Computed properties of TaTi3Si3Ge (Pmm2)

The starting structure is that of TiSi (Pmm2), with 1/4 of the Ti replaced by Ta and 1/4 of the Si replaced by Ge in one ordered arrangement.

How was it computed?
We optimised the atoms and lattice with plane-wave PBEsol in GPAW, keeping the symmetry. We then ran LAK (VASP) on the result. For comparison we relaxed it with the machine-learned potential PET-MAD-S 1.6.

Computing times, on virtual CPUs of a shared server
Method | k-points | One run
PBEsol (GPAW) | 8×10×5 | 1.8 min on 6 CPUs
LAK (VASP) | 8×10×5 | not given
PET-MAD-S 1.6 | n/a | under 1 s on 1 CPU
One run is the wall time to compute the 8-atom cell from scratch, at fixed geometry with those k-points, plus any analysis of its bands, orbitals and charges, which differs between methods.

The density of states is a broadened average over interpolated bands, and can be 20% or more from the value at the Fermi level itself.

Where are the atoms?
Orthorhombic, Pmm2 (No. 25), with a = 3.576 Å, b = 4.429 Å, c = 7.517 Å
Si 1a (0, 0, 0.746), 1a (0, 0, 0.255), 1d (1/2, 1/2, 0.250)
Ti 1b (0, 1/2, 0.493), 1c (1/2, 0, 0.499), 1b (0, 1/2, 0.007)
Ge 1d (1/2, 1/2, 0.749)
Ta 1c (1/2, 0, 0.001)

What is known of its stability?
At 0 K, PET-MAD-S 1.6 finds it unstable, with imaginary vibration at the zone centre (down to 51i cm⁻¹).

What does the calculation predict?
Property | Method and value
Formation energy (eV/atom) | PBEsol gives −0.509, PET-MAD-S 1.6 gives −0.436
Volume per atom (Å³) | PBEsol gives 14.88, PET-MAD-S 1.6 gives 15.12
Density of states at E_F (states/eV per atom) | PBEsol gives 0.60, LAK gives 0.53

It has no band gap in PBEsol, and the states at the Fermi level are mainly Ti d.